Relaxed structures: Nb3Ir

In Nb3Ir, every Ir atom was replaced by Rh, Sn or Os. Each began in the structure of Nb3Ir, and the atoms and the lattice relaxed within its symmetry.

Nb3Sn (Pm-3n), relaxed in LDA (ABINIT):
{"group": "Pm-3n", "cell": {"a": 5.224}, "sites": [["Nb", "6c", 0, 0.5, 0.25], ["Sn", "2a", 0, 0, 0]]}

Nb3Os (Pm-3n), relaxed in PBEsol (VASP):
{"group": "Pm-3n", "cell": {"a": 5.107}, "sites": [["Nb", "6c", 0, 0.5, 0.25], ["Os", "2a", 0, 0, 0]]}

Nb3Os (Pm-3n), relaxed in LDA (ABINIT):
{"group": "Pm-3n", "cell": {"a": 5.081}, "sites": [["Nb", "6c", 0, 0.5, 0.25], ["Os", "2a", 0, 0, 0]]}
